Relaxed structures: MoTaS2Se2

One point defect at a time was put into MoTaS2Se2: Se-on-S antisite; Ta-on-Mo antisite; Mo-on-Ta antisite. The perfect cell has 24 atoms. Its lattice was held, and the atoms relaxed.

MoTaS2Se2 (P-6m2), relaxed in PBE+D3(BJ) (GPAW):
{"group": "P-6m2", "cell": {"a": 3.289, "c": 12.289}, "sites": [["Mo", "1e", "2/3", "1/3", 0], ["S", "2i", "2/3", "1/3", 0.372], ["Se", "2g", 0, 0, 0.1356], ["Ta", "1b", 0, 0, 0.5]]}

A neutral Se-on-S antisite in MoTaS2Se2 (P-6m2), 24-atom cell, relaxed in PBE+D3(BJ) (GPAW):
{"group": "P3m1", "cell": {"a": 6.578, "c": 12.289}, "sites": [["Mo", "1a", 0, 0, 0.9994], ["Mo", "3d", 0.0001, 0.5001, 0.9991], ["S", "1a", 0, 0, 0.6255], ["S", "3d", 0.0012, 0.5006, 0.3734], ["S", "3d", 0.0022, 0.5011, 0.6309], ["Se", "1a", 0, 0, 0.3632], ["Se", "1b", "1/3", "2/3", 0.1349], ["Se", "1b", "1/3", "2/3", 0.8636], ["Se", "3d", 0.3329, 0.1664, 0.8636], ["Se", "3d", 0.334, 0.167, 0.1346], ["Ta", "1b", "1/3", "2/3", 0.502], ["Ta", "3d", 0.3423, 0.1711, 0.5022]]}

A neutral Ta-on-Mo antisite in MoTaS2Se2 (P-6m2), 24-atom cell, relaxed in PBE+D3(BJ) (GPAW):
{"group": "P-6m2", "cell": {"a": 6.578, "c": 12.289}, "sites": [["Mo", "3j", 0.0002, 0.5001, 0], ["S", "2g", 0, 0, 0.3719], ["S", "6n", 0.5001, 0.0001, 0.3721], ["Se", "2h", "1/3", "2/3", 0.136], ["Se", "6n", 0.3374, 0.1687, 0.1374], ["Ta", "1a", 0, 0, 0], ["Ta", "1d", "1/3", "2/3", 0.5], ["Ta", "3k", 0.3324, 0.1662, 0.5]]}

A neutral Mo-on-Ta antisite in MoTaS2Se2 (P-6m2), 24-atom cell, relaxed in PBE+D3(BJ) (GPAW):
{"group": "P-6m2", "cell": {"a": 6.578, "c": 12.289}, "sites": [["Mo", "1b", 0, 0, 0.5], ["Mo", "1e", "2/3", "1/3", 0], ["Mo", "3j", 0.1666, 0.3333, 0], ["S", "2i", "2/3", "1/3", 0.3708], ["S", "6n", 0.1652, 0.3305, 0.3742], ["Se", "2g", 0, 0, 0.1358], ["Se", "6n", 0, 0.5, 0.1357], ["Ta", "3k", 0.502, 0.004, 0.5]]}
